Relaxed structures: In2Al3As5

Biaxial strain was applied to In2Al3As5 in the (001) plane. Positive strain is tensile. Indices refer to the conventional cell of the ordered crystal (C2). On the cubic axes of the simpler crystal in which Al and In aren't told apart, (001) is of the type {210}. The atoms and the rest of the lattice relaxed, so that the only stress is the imposed one.

In2Al3As5 (C2), relaxed in PBEsol (VASP):
{"group": "C2", "cell": {"a": 13.033, "b": 5.84, "c": 9.215, "beta": 134.93}, "sites": [["Al", "2a", 0, 0.201, 0], ["Al", "4c", 0.104, 0.6999, 0.8066], ["As", "2b", 0, 0.9187, 0.5], ["As", "4c", 0.0857, 0.4501, 0.2824], ["As", "4c", 0.1939, 0.9652, 0.0846], ["In", "4c", 0.2002, 0.2, 0.604]]}

In2Al3As5 (C2), -0.5% biaxial strain in the (001) plane, relaxed in PBEsol (VASP):
{"group": "C2", "cell": {"a": 12.968, "b": 5.811, "c": 9.198, "beta": 134.57}, "sites": [["Al", "2a", 0, 0.2013, 0], ["Al", "4c", 0.1039, 0.7003, 0.8065], ["As", "2b", 0, 0.918, 0.5], ["As", "4c", 0.0858, 0.4496, 0.2825], ["As", "4c", 0.194, 0.9649, 0.0847], ["In", "4c", 0.2002, 0.2006, 0.604]]}

In2Al3As5 (C2), -1% biaxial strain in the (001) plane, relaxed in PBEsol (VASP):
{"group": "C2", "cell": {"a": 12.903, "b": 5.782, "c": 9.182, "beta": 134.21}, "sites": [["Al", "2a", 0, 0.2017, 0], ["Al", "4c", 0.1038, 0.7007, 0.8064], ["As", "2b", 0, 0.9173, 0.5], ["As", "4c", 0.0858, 0.4491, 0.2827], ["As", "4c", 0.194, 0.9645, 0.0847], ["In", "4c", 0.2001, 0.2012, 0.604]]}

In2Al3As5 (C2), -1.5% biaxial strain in the (001) plane, relaxed in PBEsol (VASP):
{"group": "C2", "cell": {"a": 12.837, "b": 5.752, "c": 9.167, "beta": 133.86}, "sites": [["Al", "2a", 0, 0.2021, 0], ["Al", "4c", 0.1038, 0.7012, 0.8063], ["As", "2b", 0, 0.9165, 0.5], ["As", "4c", 0.0859, 0.4486, 0.2828], ["As", "4c", 0.1941, 0.9642, 0.0848], ["In", "4c", 0.2, 0.2018, 0.604]]}

In2Al3As5 (C2), -1.5% biaxial strain in the (001) plane, other dimensions held, relaxed in PBEsol (VASP):
{"group": "C2", "cell": {"a": 12.837, "b": 5.752, "c": 9.147, "beta": 134.49}, "sites": [["Al", "2a", 0, 0.2016, 0], ["Al", "4c", 0.1038, 0.7008, 0.8065], ["As", "2b", 0, 0.9167, 0.5], ["As", "4c", 0.0858, 0.449, 0.2825], ["As", "4c", 0.1939, 0.9647, 0.0846], ["In", "4c", 0.2, 0.2014, 0.6041]]}
